Triclinic CaLa3Pt2Si2 from first principles

This crystal was modelled from Ca2PtSi (P21/m) by replacing 75% of the Ca by La in an ordered pattern, then rearranging the La and Ca atoms into a pattern of space group P-1.

The geometry is from r2SCAN (our DFT code, 500 eV cutoff) under symmetry constraints. Single-point runs followed with the hybrid HSE06 (our DFT code). Values from PBEsol (our DFT code) follow a separate relaxation.

Computing times, on virtual CPUs of a shared AMD EPYC server
Method | k-points | One run
r2SCAN (our DFT code) | 5×5×4 | 2.9 min on 2 CPUs
PBEsol (our DFT code) | 5×5×4 | 3.3 min on 4 CPUs
r2SCAN (our DFT code, second run) | 5×5×4 | 1.7 min on 2 CPUs
HSE06 (our DFT code) | 5×5×4 | 3 min on 8 CPUs
One run is the wall time to compute the 16-atom cell from scratch, at fixed geometry with those k-points, plus any analysis of its bands, orbitals and charges, which differs between methods.

HSE06 tends to make a metal's bands too wide and its moments too large, so a GGA is often nearer to measurement. The density of states is a broadened average over interpolated bands, and can be 20% or more from the value at the Fermi level itself.

data_CaLa3Pt2Si2
_symmetry_space_group_name_H-M 'P-1'
_symmetry_Int_Tables_number 2
_cell_length_a 7.323
_cell_length_b 7.338
_cell_length_c 8.633
_cell_angle_alpha 71.88
_cell_angle_beta 72.09
_cell_angle_gamma 73.03
loop_
_atom_site_label
_atom_site_fract_x
_atom_site_fract_y
_atom_site_fract_z
Si1 0.81 0.0522 0.2872
Si2 0.3009 0.5581 0.289
La1 0.4763 0.2338 0.5858
La2 0.0143 0.2732 0.4114
La3 0.478 0.2342 0.0611
Ca1 0.0086 0.2612 0.9422
Pt1 0.6684 0.4193 0.2272
Pt2 0.1821 0.9296 0.2214

At 0 K, the machine-learned potential PET-MAD-S 1.6 finds no imaginary vibration at the zone centre. In r2SCAN another ordering, of space group Pm, lies 2 meV/atom lower.

Property | r2SCAN | HSE06 | PBEsol
Formation energy (eV/atom) | −0.969 | n/a | −0.869
Volume per atom (Å³) | 25.60 | n/a | 24.61
Density of states within 0.4 eV of E_F (states/eV per atom) | 0.66 | 0.53 | 0.77

It has no band gap in r2SCAN. It has none in HSE06 either. r2SCAN in the program GPAW has no result, as it didn't converge within the allowed steps.